Computed properties of Sr3BiS4 (I4/mmm)

The starting structure is a calculated one from the Alexandria database (agm006031755).

Method
Our DFT code relaxed the cell in r2SCAN, with our DFT code's soft PAW datasets, plane waves to 500 eV, Gaussian smearing of 0.1 eV. A copy was also relaxed with PBEsol (our DFT code) and the machine-learned potential MACE-MPA-0.

Computing times, on virtual CPUs of a shared AMD EPYC server
Method | k-points | One run
r2SCAN (our DFT code) | 8×8×8 | 62 s on 1 CPU
r2SCAN (VASP) | 8×8×8 | not given
PBEsol (our DFT code) | 8×8×8 | 40 s on 1 CPU
MS0 (VASP) | 8×8×8 | not given
r2SCAN+SOC (our DFT code) | 8×8×8 | 94 s on 2 CPUs
HSE06 (our DFT code) | 8×8×8 | 52 s on 12 CPUs
MACE-MPA-0 | n/a | under 1 s on 1 CPU
One run is the wall time to compute the 8-atom cell from scratch, at fixed geometry with those k-points, plus any analysis of its bands, orbitals and charges, which differs between methods.

The formation energy's elemental references include the S8 molecule. The density of states is a broadened average over interpolated bands, and can be 20% or more from the value at the Fermi level itself.

Properties
Property | r2SCAN | PBEsol | MACE-MPA-0
Formation energy (eV/atom) | −1.863 | −1.670 | −1.643
Volume per atom (Å³) | 27.30 | 26.35 | 27.00
Bulk modulus (GPa) | n/a | n/a | 50
Density of states at E_F (states/eV per atom) | 0.12 | 0.16 | n/a

It has no band gap in r2SCAN, and the states at the Fermi level are mainly Bi p and S p. It has none in HSE06 either.

Stability
At 0 K, MACE-MPA-0 finds a vibration that is very soft or unstable.

Structure
{"space_group": "I4/mmm (No. 139)", "abc_angstrom": [6.066, 6.066, 11.87], "angles": [90, 90, 90], "sites": [["S", "4c", 0, 0.5, 0], ["S", "4e", 0, 0, 0.2539], ["Sr", "2a", 0, 0, 0], ["Sr", "4d", 0, 0.5, 0.25], ["Bi", "2b", 0, 0, 0.5]]}